Relaxed structures: SrGeTeS6

The Ge and Te atoms of SrGeTeS6 were arranged in different patterns on the sites that they share. All patterns used one cell of 18 atoms with 4 of these sites, and the atoms and the lattice relaxed.

SrGeTeS6 (P-31c), relaxed in PBE (Quantum ESPRESSO):
{"group": "P-31c", "cell": {"a": 6.34, "c": 13.264}, "sites": [["Ge", "2d", "1/3", "2/3", 0.75], ["S", "12i", 0.0164, 0.3874, 0.6397], ["Sr", "2b", 0, 0, 0], ["Te", "2c", "1/3", "2/3", 0.25]]}

SrGeTeS6 (P-31m), relaxed in PBE (Quantum ESPRESSO):
{"group": "P-31m", "cell": {"a": 6.355, "c": 13.192}, "sites": [["Ge", "2c", "1/3", "2/3", 0], ["S", "6k", 0, 0.3854, 0.3766], ["S", "6k", 0, 0.3918, 0.8912], ["Sr", "2e", 0, 0, 0.229], ["Te", "2d", "1/3", "2/3", 0.5]]}
